Relaxed structures: LiAg3Ru2O6

Films of LiAg3Ru2O6 with (010) faces were cut to different thicknesses. Each has the bulk's composition, and bare surfaces. The in-plane lattice was held at the bulk's, and all atoms relaxed.

LiAg3Ru2O6 (C2/m), spin-polarized, relaxed in r2SCAN:
{"group": "C2/m", "cell": {"a": 5.172, "b": 8.96, "c": 6.569, "beta": 105.1}, "sites": [["Ag", "2d", 0, 0.5, 0.5], ["Ag", "4h", 0, 0.1683, 0.5], ["Li", "2a", 0, 0, 0], ["O", "4i", 0.0941, 0.5, 0.8318], ["O", "8j", 0.1187, 0.1742, 0.8317], ["Ru", "4g", 0, 0.333, 0]]}

LiAg3Ru2O6 (C2/m), spin-polarized, relaxed in PBEsol:
{"group": "C2/m", "cell": {"a": 5.121, "b": 8.867, "c": 6.546, "beta": 104.95}, "sites": [["Ag", "2d", 0, 0.5, 0.5], ["Ag", "4h", 0, 0.1679, 0.5], ["Li", "2a", 0, 0, 0], ["O", "4i", 0.0943, 0.5, 0.83], ["O", "8j", 0.1183, 0.1742, 0.8299], ["Ru", "4g", 0, 0.3332, 0]]}

The (010) surface of LiAg3Ru2O6 (C2/m), 4.4 Å film, spin-polarized, relaxed in r2SCAN:
12
Lattice="6.5674 -0.0159 0 -1.3379 4.9997 0 0 0 16.0896" pbc="T T F"
O 0.914 1.225 5.672
O 4.315 3.759 5.672
Ru 0 0 6.491
Ag 2.615 2.492 6.709
Ag 3.284 -0.008 8.045
O 5.582 0.672 8.045
Li -0.669 2.5 8.045
O -0.352 4.312 8.045
Ag 2.615 2.492 9.38
Ru 0 0 9.599
O 0.914 1.225 10.418
O 4.315 3.759 10.418

The (010) surface of LiAg3Ru2O6 (C2/m), 4.4 Å film, spin-polarized, relaxed in PBEsol:
12
Lattice="6.5462 0.0005 0 -1.3212 4.9471 0 0 0 16.0896" pbc="T T F"
O 0.96 1.207 5.699
O 4.264 3.74 5.699
Ru 0 0 6.49
Ag 2.612 2.474 6.717
Ag 3.273 0 8.045
O 5.533 0.637 8.045
Li -0.661 2.474 8.045
O -0.308 4.311 8.045
Ag 2.612 2.474 9.372
Ru 0 0 9.6
O 0.96 1.207 10.391
O 4.264 3.74 10.391

The (010) surface of LiAg3Ru2O6 (C2/m), 8.9 Å film, spin-polarized, relaxed in r2SCAN:
24
Lattice="6.5674 -0.0159 0 -1.3379 4.9997 0 0 0 20.5223" pbc="T T F"
O 0.825 1.406 5.882
O 4.404 3.578 5.882
Ag 2.615 2.492 6.442
Ru 0 0 6.571
Ag 3.284 -0.008 8.009
O 5.393 0.521 7.999
O -0.163 4.463 7.999
Li -0.669 2.5 8.126
O 0.616 1.915 9.502
Ag 2.615 2.492 9.473
O 4.614 3.069 9.502
Ru 0 0 9.59
Ru -0.669 2.5 10.932
Ag 3.284 -0.008 11.049
O 5.283 0.569 11.02
O -0.053 4.415 11.02
Li 0 0 12.396
O 0.506 1.963 12.523
Ag 2.615 2.492 12.514
O 4.724 3.02 12.523
Ru -0.669 2.5 13.952
Ag 3.284 -0.008 14.08
O 5.073 1.078 14.641
O 0.156 3.906 14.641

The (010) surface of LiAg3Ru2O6 (C2/m), 8.9 Å film, spin-polarized, relaxed in PBEsol:
24
Lattice="6.5462 0.0005 0 -1.3212 4.9471 0 0 0 20.5223" pbc="T T F"
O 0.83 1.408 5.938
O 4.394 3.539 5.938
Ag 2.612 2.474 6.528
Ru 0 0 6.613
O 5.384 0.508 8.039
O -0.159 4.439 8.039
Ag 3.273 0 8.067
Li -0.661 2.474 8.089
O 0.625 1.904 9.478
Ag 2.612 2.474 9.485
O 4.6 3.044 9.478
Ru 0 0 9.631
Ru -0.661 2.474 10.891
Ag 3.273 0 11.038
O 5.261 0.57 11.044
O -0.036 4.377 11.044
Li 0 0 12.433
O 0.502 1.966 12.483
Ag 2.612 2.474 12.456
O 4.723 2.982 12.483
Ru -0.661 2.474 13.909
Ag 3.273 0 13.995
O 5.055 1.066 14.584
O 0.17 3.882 14.584

The (010) surface of LiAg3Ru2O6 (C2/m), 13.3 Å film, spin-polarized, relaxed in r2SCAN:
36
Lattice="6.5674 -0.0159 0 -1.3379 4.9997 0 0 0 24.9551" pbc="T T F"
O 0.844 1.397 5.834
O 4.386 3.587 5.834
Ag 2.615 2.492 6.394
Ru 0 0 6.518
Ag 3.284 -0.008 7.953
O 5.399 0.525 7.954
O -0.17 4.458 7.954
Li -0.669 2.5 8.145
Ag 2.615 2.492 9.441
Ru 0 0 9.541
O 0.599 1.911 9.544
O 4.63 3.073 9.544
O 5.293 0.583 10.936
O -0.063 4.401 10.936
Ag 3.284 -0.008 10.953
Ru -0.669 2.5 10.991
Li 0 0 12.478
O 0.569 2.02 12.478
Ag 2.615 2.492 12.478
O 4.661 2.964 12.478
Ag 3.284 -0.008 14.002
O 5.293 0.583 14.02
Ru -0.669 2.5 13.964
O -0.063 4.401 14.02
Ru 0 0 15.414
O 0.599 1.911 15.411
O 4.63 3.073 15.411
Ag 2.615 2.492 15.514
Li -0.669 2.5 16.81
Ag 3.284 -0.008 17.002
O 5.399 0.525 17.001
O -0.17 4.458 17.001
Ru 0 0 18.437
Ag 2.615 2.492 18.561
O 0.844 1.397 19.121
O 4.386 3.587 19.121
